Relaxed structures: GeTe

One point defect at a time was put into a sheet of GeTe: Te-on-Ge antisite; Te vacancy. The perfect cell has 36 atoms. Its lattice was held, and the atoms relaxed.

A neutral Te-on-Ge antisite in a sheet of GeTe, 36-atom cell, relaxed in PBEsol (GPAW):
36
Lattice="12.646 0 0 0 12.5046 0 0 0 15.8323" pbc="T T F"
Te 0.451 1.042 5.906
Te 2.299 3.205 6.285
Te 2.299 11.384 6.285
Te 6.465 3.138 6.4
Te 2.238 7.294 6.425
Te 6.47 7.294 6.44
Te 10.67 7.294 6.401
Te 6.465 11.451 6.4
Te 10.711 3.101 6.473
Te 10.711 11.488 6.473
Ge 4.561 1.042 6.696
Ge 8.791 1.042 6.773
Ge 0.302 5.239 6.762
Ge 4.591 5.223 6.789
Ge 8.79 5.183 6.774
Ge 0.302 9.35 6.762
Ge 4.591 9.366 6.789
Ge 8.79 9.406 6.774
Ge 2.364 3.062 9.053
Ge 6.663 3.136 9.11
Ge 2.455 7.294 9.13
Ge 10.875 7.294 9.115
Ge 2.364 11.527 9.053
Ge 6.663 11.452 9.11
Ge 10.979 3.013 9.198
Ge 6.651 7.294 9.159
Ge 10.979 11.576 9.198
Te 4.334 1.042 9.384
Te 8.556 1.042 9.467
Te 0.139 5.207 9.46
Te 4.335 5.191 9.469
Te 8.568 5.214 9.464
Te 0.139 9.382 9.46
Te 4.335 9.397 9.469
Te 8.568 9.374 9.464
Te 0.194 1.042 9.613

A neutral Te vacancy in a sheet of GeTe, 36-atom cell, relaxed in PBEsol (GPAW):
35
Lattice="12.646 0 0 0 12.5046 0 0 0 15.8323" pbc="T T F"
Te 10.657 3.127 6.333
Te 10.657 11.462 6.333
Te 2.217 3.093 6.424
Te 6.46 3.152 6.433
Te 2.277 7.294 6.423
Te 10.639 7.294 6.387
Te 6.46 11.437 6.433
Te 2.217 11.496 6.424
Te 6.443 7.294 6.513
Ge 0.178 1.042 6.642
Ge 8.71 1.042 6.68
Ge 0.315 5.181 6.723
Ge 0.315 9.407 6.723
Ge 4.49 1.042 6.782
Ge 4.499 5.231 6.807
Ge 8.719 5.213 6.797
Ge 4.499 9.358 6.807
Ge 8.719 9.376 6.797
Ge 11.425 2.526 8.83
Ge 11.425 12.063 8.83
Ge 2.401 3.134 9.111
Ge 6.684 3.113 9.115
Ge 2.326 7.294 9.126
Ge 10.854 7.294 9.067
Ge 2.401 11.454 9.111
Ge 6.684 11.476 9.115
Ge 6.721 7.294 9.231
Te 8.708 1.042 9.363
Te 0.082 5.131 9.389
Te 0.082 9.457 9.389
Te 4.367 1.042 9.461
Te 4.305 5.174 9.499
Te 8.625 5.211 9.477
Te 4.305 9.415 9.499
Te 8.625 9.378 9.477
